Crystal record: Ba4Zn (I4/m)

This crystal was derived from Sr4Zn (I4/m) by replacing Sr by Ba.

How was it computed?
Structure relaxed by r2SCAN in a DFT program. Relaxed separately: the hybrid HSE06, PBEsol and the machine-learned potential PET-OMAD-S.

Computing times, on virtual CPUs of a shared Intel Xeon server
Method | k-points | One run
r2SCAN | 9×9×9 | 6.1 min on 2 CPUs
PBEsol | 9×9×9 | 2.2 min on 1 CPU
r2SCAN+SOC | 9×9×9 | 6.2 min on 2 CPUs
HSEsol | 7×7×7 | 2 min on 8 CPUs
HSE06 | 7×7×7 | 2.6 min on 8 CPUs
PET-OMAD-S | n/a | under 1 s on 1 CPU
One run is the wall time to compute the 5-atom cell from scratch, at fixed geometry with those k-points, plus any analysis of its bands, orbitals and charges, which differs between methods.

HSE06 tends to make a metal's bands too wide and its moments too large, so a GGA is often nearer to measurement. The density of states is a broadened average over interpolated bands, and can be 20% or more from the value at the Fermi level itself.

Where are the atoms?
The crystal is tetragonal (I4/m). Its primitive cell in JSON:
{"lattice_angstrom": [[0.0, 0.0, -4.2135], [5.5011, -5.5011, -2.1067], [-5.5011, -5.5011, 2.1067]], "species": ["Zn", "Ba", "Ba", "Ba", "Ba"], "fractional": [[0.0, 0.0, 0.0], [0.559, 0.1885, 0.3065], [0.441, 0.8115, 0.6935], [0.7475, 0.6935, 0.1885], [0.2525, 0.3065, 0.8115]]}

What does the calculation predict?
Property | r2SCAN | HSE06 | PBEsol | PET-OMAD-S
Formation energy (eV/atom) | −0.077 | −0.064 | −0.064 | −0.039
Volume per atom (Å³) | 51.00 | 52.48 | 46.17 | 46.86
Bulk modulus (GPa) | n/a | n/a | 12 | 10
Density of states at E_F (states/eV per atom) | 1.14 | 1.01 | 1.24 | n/a
Shear modulus (GPa) | n/a | n/a | 8 | 7
Debye temperature from elasticity (K) | n/a | n/a | 122 | 115
Highest phonon at Γ (cm⁻¹) | 97 | 93 | 100 | 99

It has no band gap in r2SCAN. It has none in HSEsol or HSE06 either.

What is known of its stability?
At 0 K, r2SCAN finds no imaginary vibration at the zone centre.